Relaxed structures: TiO2

In TiO2, every Ti atom was replaced by Si or Sn. Each began in the structure of TiO2, and the atoms and the lattice relaxed within its symmetry.

TiO2 (Pnma), relaxed in optPBE-vdW (VASP):
{"group": "Pnma", "cell": {"a": 9.458, "b": 2.985, "c": 4.922}, "sites": [["O", "4c", 0.0232, 0.75, 0.2121], ["O", "4c", 0.2374, 0.75, 0.8923], ["Ti", "4c", 0.1357, 0.25, 0.0999]]}

SiO2 (Pnma), relaxed in optPBE-vdW (VASP):
{"group": "Pnma", "cell": {"a": 8.777, "b": 2.705, "c": 4.396}, "sites": [["O", "4c", 0.0329, 0.75, 0.2125], ["O", "4c", 0.2261, 0.75, 0.8422], ["Si", "4c", 0.1353, 0.25, 0.0448]]}

SnO2 (Pnma), relaxed in r2SCAN (our DFT code):
{"group": "Pnma", "cell": {"a": 10.095, "b": 3.194, "c": 4.908}, "sites": [["O", "4c", 0.0308, 0.75, 0.2117], ["O", "4c", 0.2289, 0.75, 0.8569], ["Sn", "4c", 0.1353, 0.25, 0.0491]]}

SnO2 (Pnma), relaxed in PBEsol (our DFT code):
{"group": "Pnma", "cell": {"a": 10.114, "b": 3.2, "c": 4.937}, "sites": [["O", "4c", 0.0315, 0.75, 0.2122], ["O", "4c", 0.2288, 0.75, 0.8548], ["Sn", "4c", 0.1354, 0.25, 0.0467]]}

SnO2 (Pnma), relaxed in optPBE-vdW (VASP):
{"group": "Pnma", "cell": {"a": 10.145, "b": 3.249, "c": 4.951}, "sites": [["O", "4c", 0.023, 0.75, 0.2198], ["O", "4c", 0.2353, 0.75, 0.8924], ["Sn", "4c", 0.1343, 0.25, 0.0714]]}

SnO2 (Pnma), held on the lattice of TiO2, relaxed in r2SCAN (our DFT code):
{"group": "Pnma", "cell": {"a": 9.405, "b": 2.959, "c": 4.887}, "sites": [["O", "4c", 0.0014, 0.25, 0.7679], ["O", "4c", 0.2475, 0.25, 0.4691], ["Sn", "4c", 0.1319, 0.25, 0.1253]]}

SnO2 (Pnma), held on the lattice of TiO2, relaxed in PBEsol (our DFT code):
{"group": "Pnma", "cell": {"a": 9.387, "b": 2.945, "c": 4.898}, "sites": [["O", "4c", 0.0029, 0.25, 0.7655], ["O", "4c", 0.2446, 0.25, 0.4743], ["Sn", "4c", 0.1319, 0.25, 0.1255]]}

SnO2 (Pnma), held on the lattice of TiO2, relaxed in optPBE-vdW (VASP):
{"group": "Pnma", "cell": {"a": 9.456, "b": 2.985, "c": 4.922}, "sites": [["O", "4c", 0.0041, 0.25, 0.7639], ["O", "4c", 0.2458, 0.25, 0.4782], ["Sn", "4c", 0.1313, 0.25, 0.1309]]}
